Relaxed structures: Ta2TiN3

In Ta2TiN3 at 4 GPa, every Ti atom was replaced by Cr or Mo. Each began in the structure of Ta2TiN3, and the atoms and the lattice relaxed at 4 GPa within its symmetry.

Ta2CrN3 (P-6m2), at 4 GPa, relaxed in LDA (GPAW) (doubtful):
{"group": "P-6m2", "cell": {"a": 2.841, "c": 8.163}, "sites": [["Cr", "1f", "2/3", "1/3", 0.5], ["N", "1c", "1/3", "2/3", 0], ["N", "2h", "1/3", "2/3", 0.3459], ["Ta", "2i", "2/3", "1/3", 0.1755]]}

Ta2MoN3 (P-6m2), at 4 GPa, relaxed in LDA (GPAW):
{"group": "P-6m2", "cell": {"a": 2.876, "c": 8.431}, "sites": [["Mo", "1f", "2/3", "1/3", 0.5], ["N", "1c", "1/3", "2/3", 0], ["N", "2h", "1/3", "2/3", 0.3355], ["Ta", "2i", "2/3", "1/3", 0.169]]}
